Magnetic moments of SrCdCr4O8 (Immm)

The starting structure is that of BaCaGa4O8 (Imm2), with Ga replaced by Cr, Ca replaced by Cd, and Ba replaced by Sr.

VASP relaxed the atoms and the lattice in PBE+U, with PBE PAW potentials (O, Cr_pv, Sr_sv, Cd), a 520 eV cutoff, Gaussian smearing of 0.05 eV, U = 3.7 eV on Cr d and 6×6×6 k-points along the computed cell's own vectors. r2SCAN was run once at that geometry, with no U, from the same starting spins. Its potential for Cr has the 3p shell in the core. The spins are collinear and spin–orbit coupling is left out, so no moment has an orbital part. An atom's moment is the part within a sphere round it, so the atoms' moments needn't add up to the cell's. In a test, such moments on V to Ni lay typically 0.2 to 0.4 μB from measured ordered moments. In a test, a search of spin orders like the one below ended with antiparallel spins for three in four known antiferromagnets, and with parallel ones for seven in eight ferromagnets.

Computing times, on virtual CPUs of a shared Intel Xeon server
Method | k-points | Work | Runs | Total CPU time
PBE+U (VASP) | 6×6×6 | 1 cell of 14 atoms, relaxed | 6 | 4.3 h
r2SCAN (VASP) | 6×6×6 | 1 cell of 14 atoms, fixed geometry | 1 | 64 min
A total includes any relaxation, mostly from another method's geometry, and further runs for band edges, spin states, other properties or references, whose cells and meshes can differ.

The atoms moved far, or the cell changed much in shape, as it relaxed. So its bonds may not be those of the starting structure. The PBE+U formation energy is against the pure elements, each relaxed by the same method but with no U on Cr. It includes the fitted corrections of Wang et al. (2021) that the Materials Project uses: −0.687 eV for each O and −1.999 eV for each Cr. In a test on known compounds, such values lay typically 0.05 eV per atom from measured enthalpies, and over 0.18 in one case of ten. It doesn't show whether the crystal is stable against other compounds.

The crystal is orthorhombic, Immm (No. 71), with a = 3.840 Å, b = 8.294 Å, c = 11.941 Å. These and the sites are of the conventional cell, and the computed one has 14 atoms.

Element | Site | Position | Spin moment in PBE+U (μB) | Spin moment in r2SCAN (μB)
O | 8l | 0, 0.2195, 0.1750 | −0.02 | 0.00
O | 4h | 1/2, 0.1951, 0 | 0.00 | 0.03
O | 4i | 0, 0, 0.3856 | −0.04 | −0.02
Cr | 8l | 0, 0.2256, 0.3438 | 2.95 | 2.89
Sr | 2a | 0, 0, 0 | 0.01 | 0.01
Cd | 2d | 0, 1/2, 0 | 0.02 | 0.02

Net spin moment of the 14-atom cell: PBE+U gives 12.00 μB, r2SCAN gives 12.00 μB
Formation energy: PBE+U gives −2.156 eV/atom
Volume: PBE+U gives 13.58 Å³ per atom

In PBE+U the state given has parallel spins, and a gap at the computed k-points. Its spins started with sizes of 4 μB on Cr. The crystal was first relaxed from a start with parallel spins, and two other patterns of signs were then tried at that geometry. The first state is the one given. The nearest other had antiparallel spins that cancel, and lay 7 meV per atom of Cr above it. So small a difference leaves the true order open. The relaxation kept the symmetry of the atoms and their starting spins. Any distortions of under 0.02 Å were then averaged out. The crystal started in the space group Imm2 and ended in Immm.